Relaxed structures: Fe3Pt

In Fe3Pt, one Fe atom in 24 was replaced by Mn, Ni or Ru. All runs used one cell of 32 atoms, in which the atoms and the lattice relaxed.

Fe3Pt (Pm-3m), spin-polarized, relaxed in HSE06:
{"group": "Pm-3m", "cell": {"a": 3.78}, "sites": [["Fe", "3c", 0, 0.5, 0.5], ["Pt", "1a", 0, 0, 0]]}

Fe3Pt (Pm-3m), spin-polarized, relaxed in HISS:
{"group": "Pm-3m", "cell": {"a": 3.775}, "sites": [["Fe", "3c", 0, 0.5, 0.5], ["Pt", "1a", 0, 0, 0]]}

Mn substituting for Fe in Fe3Pt (Pm-3m), 1 in 24, spin-polarized, relaxed in PBEsol:
{"group": "P4/mmm", "cell": {"a": 7.325, "c": 7.408}, "sites": [["Fe", "1b", 0, 0, 0.5], ["Fe", "1c", 0.5, 0.5, 0], ["Fe", "1d", 0.5, 0.5, 0.5], ["Fe", "2e", 0, 0.5, 0.5], ["Fe", "2f", 0, 0.5, 0], ["Fe", "8s", 0, 0.2546, 0.2535], ["Fe", "8t", 0.2523, 0.5, 0.2491], ["Mn", "1a", 0, 0, 0], ["Pt", "4j", 0.2493, 0.2493, 0], ["Pt", "4k", 0.2515, 0.2515, 0.5]]}

Mn substituting for Fe in Fe3Pt (Pm-3m), 1 in 24, spin-polarized, relaxed in r2SCAN (doubtful: the cells may differ in a second way, such as a distortion that only some of them made, so their differences needn't come from the stated change):
{"group": "P4/mmm", "cell": {"a": 7.303, "c": 7.928}, "sites": [["Fe", "1b", 0, 0, 0.5], ["Fe", "1c", 0.5, 0.5, 0], ["Fe", "1d", 0.5, 0.5, 0.5], ["Fe", "2e", 0, 0.5, 0.5], ["Fe", "2f", 0, 0.5, 0], ["Fe", "8s", 0, 0.2526, 0.2511], ["Fe", "8t", 0.2514, 0.5, 0.2509], ["Mn", "1a", 0, 0, 0], ["Pt", "4j", 0.2517, 0.2517, 0], ["Pt", "4k", 0.2501, 0.2501, 0.5]]}

Mn substituting for Fe in Fe3Pt (Pm-3m), 1 in 24, spin-polarized, relaxed in HSE06 (doubtful: the cells may differ in a second way, such as a distortion that only some of them made, so their differences needn't come from the stated change):
{"group": "P4/mmm", "cell": {"a": 7.443, "c": 7.915}, "sites": [["Fe", "1b", 0, 0, 0.5], ["Fe", "1c", 0.5, 0.5, 0], ["Fe", "1d", 0.5, 0.5, 0.5], ["Fe", "2e", 0, 0.5, 0.5], ["Fe", "2f", 0, 0.5, 0], ["Fe", "8s", 0, 0.2619, 0.2493], ["Fe", "8t", 0.258, 0.5, 0.2516], ["Mn", "1a", 0, 0, 0], ["Pt", "4j", 0.2524, 0.2524, 0], ["Pt", "4k", 0.2478, 0.2478, 0.5]]}

Ni substituting for Fe in Fe3Pt (Pm-3m), 1 in 24, spin-polarized, relaxed in PBEsol:
{"group": "P4/mmm", "cell": {"a": 7.332, "c": 7.364}, "sites": [["Fe", "1b", 0, 0, 0.5], ["Fe", "1c", 0.5, 0.5, 0], ["Fe", "1d", 0.5, 0.5, 0.5], ["Fe", "2e", 0, 0.5, 0.5], ["Fe", "2f", 0, 0.5, 0], ["Fe", "8s", 0, 0.245, 0.2474], ["Fe", "8t", 0.2459, 0.5, 0.2505], ["Ni", "1a", 0, 0, 0], ["Pt", "4j", 0.249, 0.249, 0], ["Pt", "4k", 0.2487, 0.2487, 0.5]]}

Ni substituting for Fe in Fe3Pt (Pm-3m), 1 in 24, spin-polarized, relaxed in r2SCAN (doubtful: the cells may differ in a second way, such as a distortion that only some of them made, so their differences needn't come from the stated change):
{"group": "P4/mmm", "cell": {"a": 7.38, "c": 7.669}, "sites": [["Fe", "1b", 0, 0, 0.5], ["Fe", "1c", 0.5, 0.5, 0], ["Fe", "1d", 0.5, 0.5, 0.5], ["Fe", "2e", 0, 0.5, 0.5], ["Fe", "2f", 0, 0.5, 0], ["Fe", "8s", 0, 0.2424, 0.2452], ["Fe", "8t", 0.2428, 0.5, 0.2509], ["Ni", "1a", 0, 0, 0], ["Pt", "4j", 0.249, 0.249, 0], ["Pt", "4k", 0.2479, 0.2479, 0.5]]}

Ni substituting for Fe in Fe3Pt (Pm-3m), 1 in 24, spin-polarized, relaxed in HSE06 (doubtful: the cells may differ in a second way, such as a distortion that only some of them made, so their differences needn't come from the stated change):
{"group": "P4/mmm", "cell": {"a": 7.507, "c": 7.705}, "sites": [["Fe", "1b", 0, 0, 0.5], ["Fe", "1c", 0.5, 0.5, 0], ["Fe", "1d", 0.5, 0.5, 0.5], ["Fe", "2e", 0, 0.5, 0.5], ["Fe", "2f", 0, 0.5, 0], ["Fe", "8s", 0, 0.2359, 0.2432], ["Fe", "8t", 0.2367, 0.5, 0.2517], ["Ni", "1a", 0, 0, 0], ["Pt", "4j", 0.2516, 0.2516, 0], ["Pt", "4k", 0.2476, 0.2476, 0.5]]}

Ru substituting for Fe in Fe3Pt (Pm-3m), 1 in 24, spin-polarized, relaxed in PBEsol:
{"group": "P4/mmm", "cell": {"a": 7.358, "c": 7.325}, "sites": [["Fe", "1b", 0, 0, 0.5], ["Fe", "1c", 0.5, 0.5, 0], ["Fe", "1d", 0.5, 0.5, 0.5], ["Fe", "2e", 0, 0.5, 0.5], ["Fe", "2f", 0, 0.5, 0], ["Fe", "8s", 0, 0.2476, 0.2492], ["Fe", "8t", 0.2474, 0.5, 0.2515], ["Pt", "4j", 0.2525, 0.2525, 0], ["Pt", "4k", 0.2492, 0.2492, 0.5], ["Ru", "1a", 0, 0, 0]]}
